Relaxed structures: Ba2ZrSnO6

The Zr and Sn atoms of Ba2ZrSnO6 were arranged in different patterns on the sites that they share. All patterns used one cell of 20 atoms with 4 of these sites, and the atoms and the lattice relaxed.

Ba2ZrSnO6 (P4/mmm), P4/mmm order with 67% unlike pairs, relaxed in PBE (GPAW):
{"group": "P4/mmm", "cell": {"a": 5.921, "c": 4.218}, "sites": [["Ba", "2e", 0, 0.5, 0.5], ["O", "1b", 0, 0, 0.5], ["O", "1d", 0.5, 0.5, 0.5], ["O", "4j", 0.2493, 0.2493, 0], ["Sn", "1a", 0, 0, 0], ["Zr", "1c", 0.5, 0.5, 0]]}

Ba2ZrSnO6 (P4/mmm), P4/mmm order with 33% unlike pairs, relaxed in PBE (GPAW):
{"group": "P4/mmm", "cell": {"a": 4.211, "c": 8.351}, "sites": [["Ba", "2h", 0.5, 0.5, 0.2531], ["O", "2e", 0, 0.5, 0.5], ["O", "2f", 0, 0.5, 0], ["O", "2g", 0, 0, 0.252], ["Sn", "1b", 0, 0, 0.5], ["Zr", "1a", 0, 0, 0]]}
